Relaxed structures: Mo4Se5Te3

In Mo4Se5Te3, one Te atom in 6 (site 1 of 3) was replaced by P or I. All runs used one cell of 24 atoms, in which the atoms and the lattice relaxed.

Mo4Se5Te3 (P1), relaxed in r2SCAN+D3(BJ):
24
Lattice="-1.2186 -3.3883 5.7355 1.2204 -3.3857 -5.7336 12.5454 1.6888 5.6588" pbc="T T T"
Te 2.309 -3.385 -3.505
Mo 3.709 -3.39 -1.183
Se 1.913 -5.083 -0.595
Se 1.912 -1.696 -0.596
Te 8.555 -3.389 -0.179
Se 5.121 -1.695 0.079
Mo 10.176 -1.696 1.166
Mo 3.117 -5.082 1.63
Mo 3.116 -1.695 1.629
Te 1.089 -3.387 2.229
Te 7.941 -5.084 2.686
Te 7.94 -1.697 2.685
Se 4.465 -3.388 2.951
Se 4.464 -0.001 2.95
Se 11.344 -1.696 3.416
Mo 9.562 -3.39 4.027
Mo 9.562 -0.003 4.026
Mo 2.49 -3.391 4.551
Te 7.335 -3.391 5.556
Se 3.901 -1.697 5.813
Se 10.732 -3.39 6.271
Se 10.731 -0.003 6.27
Mo 8.956 -1.697 6.901
Se 10.125 -1.697 9.15

Mo4Se5Te3 (started in P1), relaxed in rVV10 (doubtful: it relaxed to a cell whose proportions differ from the given one's by over 8%):
{"group": "Cm", "cell": {"a": 27.763, "b": 3.447, "c": 5.964, "beta": 102.39}, "sites": [["Mo", "2a", 0.1209, 0, 0.4548], ["Mo", "2a", 0.1211, 0.5, 0.9539], ["Mo", "2a", 0.3741, 0, 0.0358], ["Mo", "2a", 0.3743, 0.5, 0.5458], ["Se", "2a", 0.0604, 0, 0.7284], ["Se", "2a", 0.0606, 0.5, 0.2264], ["Se", "2a", 0.3126, 0, 0.6446], ["Se", "2a", 0.3143, 0.5, 0.1487], ["Se", "2a", 0.4357, 0, 0.7689], ["Te", "2a", 0.1909, 0.5, 0.3578], ["Te", "2a", 0.1911, 0, 0.8577], ["Te", "2a", 0.4439, 0.5, 0.2772]]}

Mo4Se5Te3 (P1), relaxed in r2SCAN+D3(BJ)-ATM:
24
Lattice="-1.2214 -3.3932 5.7445 1.2204 -3.3941 -5.7452 12.6796 1.6993 5.695" pbc="T T T"
Te 2.342 -3.394 -3.505
Mo 3.745 -3.393 -1.179
Se 1.949 -5.089 -0.589
Se 1.95 -1.696 -0.589
Te 8.653 -3.392 -0.162
Se 5.156 -1.696 0.086
Mo 10.274 -1.695 1.185
Mo 3.15 -5.09 1.639
Mo 3.15 -1.696 1.639
Te 1.121 -3.394 2.24
Te 8.037 -5.088 2.707
Te 8.038 -1.695 2.708
Se 4.498 -3.393 2.962
Se 4.499 0 2.962
Se 11.441 -1.695 3.437
Mo 9.659 -3.392 4.051
Mo 9.66 0.002 4.052
Mo 2.524 -3.392 4.566
Te 7.432 -3.391 5.583
Se 3.935 -1.696 5.831
Se 10.829 -3.392 6.299
Se 10.829 0.002 6.299
Mo 9.053 -1.695 6.93
Se 10.221 -1.695 9.182

P substituting for Te (site 1 of 3) in Mo4Se5Te3 (P1), 1 in 6, relaxed in r2SCAN+D3(BJ):
24
Lattice="-1.2144 -3.3764 5.725 1.2144 -3.3763 -5.725 12.261 1.6881 5.6004" pbc="T T T"
P 2.539 -3.376 -3.443
Mo 3.566 -3.376 -1.263
Se 1.77 -5.057 -0.615
Se 1.77 -1.696 -0.615
Te 8.372 -3.38 -0.214
Se 4.96 -1.683 0.048
Mo 9.993 -1.688 1.13
Mo 2.959 -5.113 1.628
Mo 2.959 -1.639 1.628
Te 0.963 -3.376 2.198
Te 7.77 -5.063 2.648
Te 7.759 -1.69 2.649
Se 4.299 -3.376 2.924
Se 4.39 0.001 2.937
Se 11.178 -1.688 3.362
Mo 9.398 -3.372 3.992
Mo 9.395 -0.005 3.99
Mo 2.335 -3.376 4.52
Te 7.157 -3.374 5.509
Se 3.745 -1.692 5.773
Se 10.559 -3.39 6.234
Se 10.558 0.013 6.234
Mo 8.794 -1.689 6.852
Se 9.946 -1.689 9.098

P substituting for Te (site 1 of 3) in Mo4Se5Te3 (P1), 1 in 6, relaxed in rVV10 (doubtful: it relaxed to a cell whose proportions differ from the given one's by over 8%):
24
Lattice="-1.2351 -3.4343 5.8236 1.2357 -3.4342 -5.8234 12.406 1.7161 5.6825" pbc="T T T"
P 2.58 -3.435 -3.504
Mo 3.615 -3.435 -1.288
Se 1.787 -5.145 -0.628
Se 1.787 -1.725 -0.628
Te 8.46 -3.438 -0.23
Se 5.035 -1.713 0.047
Mo 10.109 -1.717 1.138
Mo 2.999 -5.204 1.654
Mo 2.999 -1.666 1.655
Te 0.969 -3.435 2.232
Te 7.847 -5.15 2.681
Te 7.836 -1.719 2.683
Se 4.364 -3.435 2.972
Se 4.459 0 2.987
Se 11.318 -1.717 3.409
Mo 9.504 -3.429 4.048
Mo 9.501 -0.006 4.047
Mo 2.364 -3.435 4.595
Te 7.223 -3.432 5.591
Se 3.799 -1.722 5.871
Se 10.687 -3.449 6.33
Se 10.686 0.014 6.329
Mo 8.889 -1.718 6.958
Se 10.063 -1.718 9.244

P substituting for Te (site 1 of 3) in Mo4Se5Te3 (P1), 1 in 6, relaxed in r2SCAN+D3(BJ)-ATM:
24
Lattice="-1.2166 -3.3818 5.7358 1.2166 -3.3817 -5.7357 12.3902 1.6908 5.6336" pbc="T T T"
P 2.577 -3.382 -3.441
Mo 3.596 -3.382 -1.258
Se 1.8 -5.065 -0.61
Se 1.8 -1.698 -0.609
Te 8.474 -3.385 -0.197
Se 4.989 -1.685 0.052
Mo 10.094 -1.691 1.149
Mo 2.988 -5.12 1.636
Mo 2.988 -1.643 1.636
Te 0.987 -3.382 2.208
Te 7.87 -5.072 2.671
Te 7.86 -1.693 2.672
Se 4.326 -3.382 2.935
Se 4.419 0.001 2.947
Se 11.277 -1.691 3.385
Mo 9.497 -3.378 4.016
Mo 9.495 -0.005 4.015
Mo 2.361 -3.381 4.533
Te 7.256 -3.379 5.537
Se 3.772 -1.696 5.788
Se 10.658 -3.394 6.262
Se 10.657 0.012 6.261
Mo 8.892 -1.692 6.883
Se 10.045 -1.692 9.132

I substituting for Te (site 1 of 3) in Mo4Se5Te3 (P1), 1 in 6, relaxed in r2SCAN+D3(BJ):
24
Lattice="-1.2208 -3.3939 5.7498 1.2208 -3.3935 -5.7495 12.5156 1.6966 5.6648" pbc="T T T"
I 2.236 -3.394 -3.526
Mo 3.691 -3.396 -1.136
Se 1.895 -5.097 -0.602
Se 1.897 -1.691 -0.602
Te 8.54 -3.393 -0.185
Se 5.125 -1.706 0.079
Mo 10.16 -1.697 1.164
Mo 3.119 -5.072 1.595
Mo 3.119 -1.717 1.597
Te 1.095 -3.394 2.239
Te 7.923 -5.091 2.687
Te 7.924 -1.696 2.687
Se 4.451 -3.394 2.945
Se 4.425 0 2.955
Se 11.326 -1.696 3.418
Mo 9.545 -3.394 4.03
Mo 9.545 0 4.03
Mo 2.481 -3.393 4.578
Te 7.321 -3.394 5.565
Se 3.905 -1.689 5.829
Se 10.711 -3.392 6.278
Se 10.711 -0.001 6.278
Mo 8.938 -1.696 6.913
Se 10.105 -1.697 9.166

I substituting for Te (site 1 of 3) in Mo4Se5Te3 (P1), 1 in 6, relaxed in rVV10 (doubtful: it relaxed to a cell whose proportions differ from the given one's by over 8%):
24
Lattice="-1.2403 -3.451 5.845 1.2399 -3.4518 -5.8455 12.6311 1.7268 5.7417" pbc="T T T"
I 2.243 -3.45 -3.589
Mo 3.727 -3.453 -1.16
Se 1.896 -5.185 -0.619
Se 1.897 -1.72 -0.618
Te 8.609 -3.45 -0.201
Se 5.194 -1.736 0.075
Mo 10.259 -1.725 1.171
Mo 3.148 -5.16 1.616
Mo 3.15 -1.741 1.616
Te 1.088 -3.45 2.27
Te 7.981 -5.176 2.718
Te 7.982 -1.724 2.718
Se 4.506 -3.451 2.989
Se 4.479 0 3.001
Se 11.447 -1.725 3.463
Mo 9.634 -3.451 4.082
Mo 9.634 0.003 4.083
Mo 2.499 -3.452 4.652
Te 7.37 -3.45 5.645
Se 3.954 -1.718 5.921
Se 10.823 -3.449 6.369
Se 10.823 0 6.369
Mo 9.017 -1.724 7.016
Se 10.208 -1.724 9.306

I substituting for Te (site 1 of 3) in Mo4Se5Te3 (P1), 1 in 6, relaxed in r2SCAN+D3(BJ)-ATM:
24
Lattice="-1.2233 -3.4009 5.7618 1.2233 -3.4002 -5.7614 12.6421 1.6998 5.6979" pbc="T T T"
I 2.269 -3.4 -3.526
Mo 3.725 -3.403 -1.131
Se 1.93 -5.107 -0.597
Se 1.933 -1.695 -0.597
Te 8.636 -3.4 -0.169
Se 5.158 -1.709 0.084
Mo 10.255 -1.7 1.181
Mo 3.151 -5.081 1.603
Mo 3.151 -1.721 1.605
Te 1.128 -3.401 2.251
Te 8.019 -5.101 2.71
Te 8.02 -1.7 2.709
Se 4.482 -3.401 2.956
Se 4.454 0 2.966
Se 11.419 -1.7 3.438
Mo 9.64 -3.401 4.054
Mo 9.639 0 4.055
Mo 2.512 -3.4 4.594
Te 7.415 -3.401 5.593
Se 3.936 -1.692 5.846
Se 10.804 -3.4 6.307
Se 10.805 -0.001 6.307
Mo 9.031 -1.7 6.943
Se 10.196 -1.701 9.199
